Relaxed structures: Y4Rh2Co2BC

A uniaxial stress strained Y4Rh2Co2BC along [001]. Positive strain is tensile. The atoms and the rest of the lattice relaxed, so that the only stress is the imposed one.

Y4Rh2Co2BC (I4/mmm), spin-polarized, relaxed in PBEsol:
{"group": "I4/mmm", "cell": {"a": 6.924, "c": 7.195}, "sites": [["B", "2a", 0, 0, 0], ["C", "2b", 0, 0, 0.5], ["Co", "4e", 0, 0, 0.2533], ["Rh", "4d", 0, 0.5, 0.25], ["Y", "8h", 0.2468, 0.2468, 0.5]]}

Y4Rh2Co2BC (I4/mmm), spin-polarized, relaxed in HSE06 (doubtful):
{"group": "I4/mmm", "cell": {"a": 7.016, "c": 7.315}, "sites": [["B", "2a", 0, 0, 0], ["C", "2b", 0, 0, 0.5], ["Co", "4e", 0, 0, 0.2518], ["Rh", "4d", 0, 0.5, 0.25], ["Y", "8h", 0.2452, 0.2452, 0.5]]}

Y4Rh2Co2BC (I4/mmm), -0.5% uniaxial strain along [001], spin-polarized, relaxed in PBEsol:
{"group": "I4/mmm", "cell": {"a": 6.932, "c": 7.159}, "sites": [["B", "2a", 0, 0, 0], ["C", "2b", 0, 0, 0.5], ["Co", "4e", 0, 0, 0.2534], ["Rh", "4d", 0, 0.5, 0.25], ["Y", "8h", 0.2469, 0.2469, 0.5]]}

Y4Rh2Co2BC (I4/mmm), -0.5% uniaxial strain along [001], spin-polarized, relaxed in HSE06 (doubtful):
{"group": "I4/mmm", "cell": {"a": 7.02, "c": 7.278}, "sites": [["B", "2a", 0, 0, 0], ["C", "2b", 0, 0, 0.5], ["Co", "4e", 0, 0, 0.2518], ["Rh", "4d", 0, 0.5, 0.25], ["Y", "8h", 0.2454, 0.2454, 0.5]]}

Y4Rh2Co2BC (I4/mmm), -1% uniaxial strain along [001], spin-polarized, relaxed in PBEsol:
{"group": "I4/mmm", "cell": {"a": 6.94, "c": 7.123}, "sites": [["B", "2a", 0, 0, 0], ["C", "2b", 0, 0, 0.5], ["Co", "4e", 0, 0, 0.2535], ["Rh", "4d", 0, 0.5, 0.25], ["Y", "8h", 0.247, 0.247, 0.5]]}

Y4Rh2Co2BC (I4/mmm), -1% uniaxial strain along [001], spin-polarized, relaxed in HSE06 (doubtful):
{"group": "I4/mmm", "cell": {"a": 7.024, "c": 7.242}, "sites": [["B", "2a", 0, 0, 0], ["C", "2b", 0, 0, 0.5], ["Co", "4e", 0, 0, 0.2518], ["Rh", "4d", 0, 0.5, 0.25], ["Y", "8h", 0.2455, 0.2455, 0.5]]}

Y4Rh2Co2BC (I4/mmm), -1.5% uniaxial strain along [001], spin-polarized, relaxed in PBEsol:
{"group": "I4/mmm", "cell": {"a": 6.948, "c": 7.087}, "sites": [["B", "2a", 0, 0, 0], ["C", "2b", 0, 0, 0.5], ["Co", "4e", 0, 0, 0.2535], ["Rh", "4d", 0, 0.5, 0.25], ["Y", "8h", 0.247, 0.247, 0.5]]}

Y4Rh2Co2BC (I4/mmm), -1.5% uniaxial strain along [001], spin-polarized, relaxed in HSE06 (doubtful):
{"group": "I4/mmm", "cell": {"a": 7.029, "c": 7.205}, "sites": [["B", "2a", 0, 0, 0], ["C", "2b", 0, 0, 0.5], ["Co", "4e", 0, 0, 0.2519], ["Rh", "4d", 0, 0.5, 0.25], ["Y", "8h", 0.2456, 0.2456, 0.5]]}

Y4Rh2Co2BC (I4/mmm), -1.5% uniaxial strain along [001], other dimensions held, spin-polarized, relaxed in PBEsol:
{"group": "I4/mmm", "cell": {"a": 6.924, "c": 7.087}, "sites": [["B", "2a", 0, 0, 0], ["C", "2b", 0, 0, 0.5], ["Co", "4e", 0, 0, 0.2534], ["Rh", "4d", 0, 0.5, 0.25], ["Y", "8h", 0.247, 0.247, 0.5]]}

Y4Rh2Co2BC (I4/mmm), -1.5% uniaxial strain along [001], other dimensions held, spin-polarized, relaxed in HSE06 (doubtful):
{"group": "I4/mmm", "cell": {"a": 7.016, "c": 7.205}, "sites": [["B", "2a", 0, 0, 0], ["C", "2b", 0, 0, 0.5], ["Co", "4e", 0, 0, 0.2518], ["Rh", "4d", 0, 0.5, 0.25], ["Y", "8h", 0.2456, 0.2456, 0.5]]}
